Relaxed structures: NbN

The amount of Bi in NbN was varied, by putting it in place of one Nb atom in cells of 36, 16 and 8 atoms. In each cell the atoms and the lattice relaxed.

Bi substituting for Nb in NbN (P-6m2), 5.56% Bi, relaxed in PBEsol (Quantum ESPRESSO):
{"group": "R3m", "cell": {"a": 8.857, "c": 17.328}, "sites": [["Bi", "3a", 0, 0, 0.8056], ["N", "9b", 0.2139, 0.4277, 0.5635], ["N", "9b", 0.214, 0.4279, 0.381], ["N", "9b", 0.2212, 0.1106, 0.2215], ["N", "9b", 0.2215, 0.4429, 0.2208], ["N", "9b", 0.2221, 0.4441, 0.7234], ["N", "9b", 0.2221, 0.1111, 0.3899], ["Nb", "3a", 0, 0, 0.1391], ["Nb", "3a", 0, 0, 0.3056], ["Nb", "3a", 0, 0, 0.472], ["Nb", "3a", 0, 0, 0.6365], ["Nb", "3a", 0, 0, 0.9746], ["Nb", "18c", 0.0007, 0.3322, 0.3055], ["Nb", "18c", 0.0017, 0.3336, 0.1389]]}

Bi substituting for Nb in NbN (P-6m2), 12.5% Bi, relaxed in PBEsol (Quantum ESPRESSO):
{"group": "P-6m2", "cell": {"a": 5.961, "c": 5.842}, "sites": [["Bi", "1b", 0, 0, 0.5], ["N", "2h", "1/3", "2/3", 0.2585], ["N", "6n", 0.3566, 0.1783, 0.23], ["Nb", "1a", 0, 0, 0], ["Nb", "3j", 0.5024, 0.0048, 0], ["Nb", "3k", 0.5002, 0.0004, 0.5]]}

Bi substituting for Nb in NbN (P-6m2), 25% Bi, relaxed in PBEsol (Quantum ESPRESSO):
8
Lattice="-3.0233 0 -2.9846 3.0233 0 -2.9846 0 -5.292 -2.9846" pbc="T T T"
N 0 -3.35 -5.969
Bi -1.512 -4.49 -4.477
Nb 1.512 -4.404 -4.477
Nb -0.031 -1.797 -4.477
N -1.512 -0.99 -3.171
N 0 -3.35 -2.985
N 1.512 -0.99 -2.798
Nb 0.031 -1.797 -1.492
